Computed properties of YPd2Zn (Pmma)

This crystal was modelled from YNi2Zn (Pmma; itself a constructed crystal) by replacing Ni by Pd.

How was it computed?
The geometry is from r2SCAN (VASP, 450 eV cutoff) under symmetry constraints. Values from PBEsol (VASP) and the machine-learned potential SevenNet-0 follow a separate relaxation.

Computing times, on virtual CPUs of a shared Intel Xeon server
Method | k-points | One run
r2SCAN (VASP) | 8×10×6 | not given
r2SCAN (GPAW) | 8×10×6 | 17 min on 8 CPUs
PBEsol (VASP) | 8×10×6 | not given
OFR2 (VASP) | 8×10×6 | not given
LAK (VASP) | 8×10×6 | not given
HSE06 (VASP) | 6×8×6 | not given
SevenNet-0 | n/a | under 1 s on 1 CPU
One run is the wall time to compute the 8-atom cell from scratch, at fixed geometry with those k-points, plus any analysis of its bands, orbitals and charges, which differs between methods. HSE06 (VASP) takes its exact exchange from every second k-point along each axis.

The density of states is a broadened average over interpolated bands, and can be 20% or more from the value at the Fermi level itself.

Where are the atoms?
The crystal is orthorhombic (Pmma). Its primitive cell in POSCAR format:
YPd2Zn
1.0
5.444 0 0
0 0 -4.3454
0 6.3658 0
Pd Zn Y
4 2 2
Direct
0.5 0.5 0
0 0.5 0
0.75 0 0.8203
0.25 0 0.1797
0.75 0.5 0.6322
0.25 0.5 0.3678
0.75 0 0.2814
0.25 0 0.7186

What is known of its stability?
At 0 K, SevenNet-0 finds no imaginary vibration in a supercell of 64 atoms.

What does the calculation predict?
Method | Formation energy (eV/atom) | Volume per atom (Å³) | Bulk modulus (GPa) | Density of states at E_F (states/eV per atom)
r2SCAN | −0.707 | 18.82 | n/a | 0.44
PBEsol | −0.663 | 18.29 | n/a | 0.48
SevenNet-0 | −0.712 | 19.09 | 89 | n/a

It has no band gap in r2SCAN. It has none in HSE06 either.

What has been measured?
A sample of this composition has been made, with a cell that fits P63/mmc (Gerke et al., 2016).